Relaxed structures: SiBi4Te7

The amount of Pb in SiBi4Te7 was varied, by putting it in place of one Bi atom (site 2 of 2) in cells of 48 and 12 atoms. In each cell the atoms and the lattice relaxed.

SiBi4Te7 (P-3m1), relaxed in LDA (GPAW):
{"group": "P-3m1", "cell": {"a": 4.282, "c": 23.248}, "sites": [["Bi", "2d", "1/3", "2/3", 0.5871], ["Bi", "2d", "1/3", "2/3", 0.846], ["Si", "1a", 0, 0, 0], ["Te", "1b", 0, 0, 0.5], ["Te", "2c", 0, 0, 0.2296], ["Te", "2d", "1/3", "2/3", 0.0654], ["Te", "2d", "1/3", "2/3", 0.3374]]}

Pb substituting for Bi (site 2 of 2) in SiBi4Te7 (P-3m1), 6.25% Pb, relaxed in r2SCAN+rVV10 (our DFT code):
48
Lattice="4.331 -7.4968 -0.0019 4.3222 7.4917 -0.0025 -0.012 -0.0009 24.2986" pbc="T T T"
Si 0.086 -0.057 0.019
Te 4.338 -2.506 1.559
Te 2.167 1.235 1.563
Te 6.489 1.249 1.559
Te 4.335 5 1.562
Bi 4.352 -4.988 3.683
Bi 6.502 -1.276 3.683
Bi 2.156 -1.238 3.667
Bi 4.358 2.479 3.694
Te 2.183 -3.744 5.431
Te 0.011 -0.001 5.431
Te 4.336 -0.011 5.43
Te 2.179 3.741 5.439
Te 4.346 -2.519 8.294
Te 6.477 1.245 8.308
Te 2.15 1.28 8.293
Te 4.284 4.978 8.291
Bi 4.335 -4.991 10.039
Bi 6.481 -1.272 10.036
Bi 4.297 2.506 10.036
Pb 2.154 -1.251 10.076
Te 6.485 -3.751 12.124
Te 4.338 0.007 12.167
Te 8.628 0.006 12.167
Te 6.482 3.721 12.167
Bi 6.485 1.244 14.148
Bi 4.326 -2.502 14.198
Bi 2.159 1.249 14.198
Bi 4.32 4.992 14.196
Te 2.164 -1.251 15.947
Te 4.33 -4.999 15.953
Te 6.49 -1.257 15.951
Te 4.319 2.498 15.952
Te 6.479 -3.756 18.854
Te 4.309 -0.007 18.857
Te 8.632 -0.007 18.855
Te 6.471 3.743 18.856
Bi 4.338 -2.521 20.609
Bi 2.145 1.231 20.603
Bi 6.453 1.257 20.6
Bi 4.311 5 20.604
Te 4.318 -4.992 22.726
Te 6.474 -1.261 22.725
Te 2.148 -1.248 22.727
Te 4.323 2.487 22.725
Si 6.415 -3.703 24.266
Si 4.331 0.028 24.29
Si 6.477 3.693 24.291

Pb substituting for Bi (site 2 of 2) in SiBi4Te7 (P-3m1), 6.25% Pb, relaxed in rVV10 (our DFT code):
48
Lattice="4.4507 -7.6888 0.0035 4.4243 7.6735 0.0001 0.01 -0.0053 24.1959" pbc="T T T"
Si 0.235 -0.158 0.048
Si 4.467 0.092 0.001
Te 4.459 -2.571 1.604
Te 2.227 1.233 1.601
Te 6.622 1.287 1.597
Te 4.465 5.127 1.603
Bi 6.657 -1.356 3.746
Bi 2.168 -1.25 3.723
Bi 4.476 -5.103 3.755
Bi 4.511 2.499 3.775
Te 2.254 -3.838 5.517
Te 4.453 -0.036 5.516
Te 8.873 -0.011 5.513
Te 2.239 3.82 5.516
Te 4.478 -2.585 8.216
Te 2.22 1.307 8.206
Te 6.658 1.271 8.226
Te 4.408 5.101 8.206
Bi 4.467 -5.123 9.978
Pb 2.23 -1.285 10.014
Bi 6.667 -1.305 9.977
Bi 4.419 2.565 9.971
Te 4.471 0.007 12.13
Te 8.869 -0.003 12.135
Te 2.222 3.84 12.083
Te 6.662 3.804 12.131
Bi 6.672 1.266 14.132
Bi 4.455 -2.568 14.179
Bi 2.233 1.278 14.178
Bi 4.444 5.11 14.177
Te 2.24 -1.284 15.949
Te 4.468 -5.127 15.959
Te 6.677 -1.297 15.958
Te 4.447 2.555 15.955
Te 4.426 -0.014 18.667
Te 8.862 -0.015 18.667
Te 2.229 3.823 18.662
Te 6.647 3.839 18.668
Bi 4.507 -2.615 20.442
Bi 2.192 1.23 20.431
Bi 6.586 1.307 20.419
Bi 4.432 5.14 20.433
Te 4.451 -5.094 22.581
Te 2.222 -1.274 22.572
Te 6.642 -1.313 22.579
Te 4.478 2.525 22.581
Si 6.441 -3.709 24.12
Si 6.601 3.668 24.187

Pb substituting for Bi (site 2 of 2) in SiBi4Te7 (P-3m1), 25% Pb, relaxed in r2SCAN+rVV10 (our DFT code):
12
Lattice="2.1545 -3.7317 0 2.1545 3.7317 0 0 0 24.1849" pbc="T T T"
Si 0 0 0.013
Te 2.155 1.244 1.568
Bi 2.155 -1.244 3.732
Te 0 0 5.495
Te 2.155 1.244 8.199
Pb 2.155 -1.244 9.938
Te 0 0 12.172
Bi 2.155 1.244 14.144
Te 2.155 -1.244 15.956
Te 0 0 18.708
Bi 2.155 1.244 20.47
Te 2.155 -1.244 22.624

Pb substituting for Bi (site 2 of 2) in SiBi4Te7 (P-3m1), 25% Pb, relaxed in rVV10 (our DFT code):
12
Lattice="2.213 -3.833 0 2.213 3.833 0 0 0 24.0467" pbc="T T T"
Si 0 0 0.012
Te 2.213 1.278 1.569
Bi 2.213 -1.278 3.771
Te 0 0 5.54
Te 2.213 1.278 8.109
Pb 2.213 -1.278 9.874
Te 0 0 12.106
Bi 2.213 1.278 14.089
Te 2.213 -1.278 15.913
Te 0 0 18.518
Bi 2.213 1.278 20.288
Te 2.213 -1.278 22.468

Pb substituting for Bi (site 2 of 2) in SiBi4Te7 (P-3m1), 25% Pb, relaxed in LDA (GPAW):
12
Lattice="2.13 -3.6893 0 2.13 3.6893 0 0 0 23.1863" pbc="T T T"
Si 0 0 0.017
Te 2.13 1.23 1.502
Bi 2.13 -1.23 3.643
Te 0 0 5.403
Te 2.13 1.23 7.769
Pb 2.13 -1.23 9.512
Te 0 0 11.643
Bi 2.13 1.23 13.581
Te 2.13 -1.23 15.394
Te 0 0 17.804
Bi 2.13 1.23 19.57
Te 2.13 -1.23 21.686
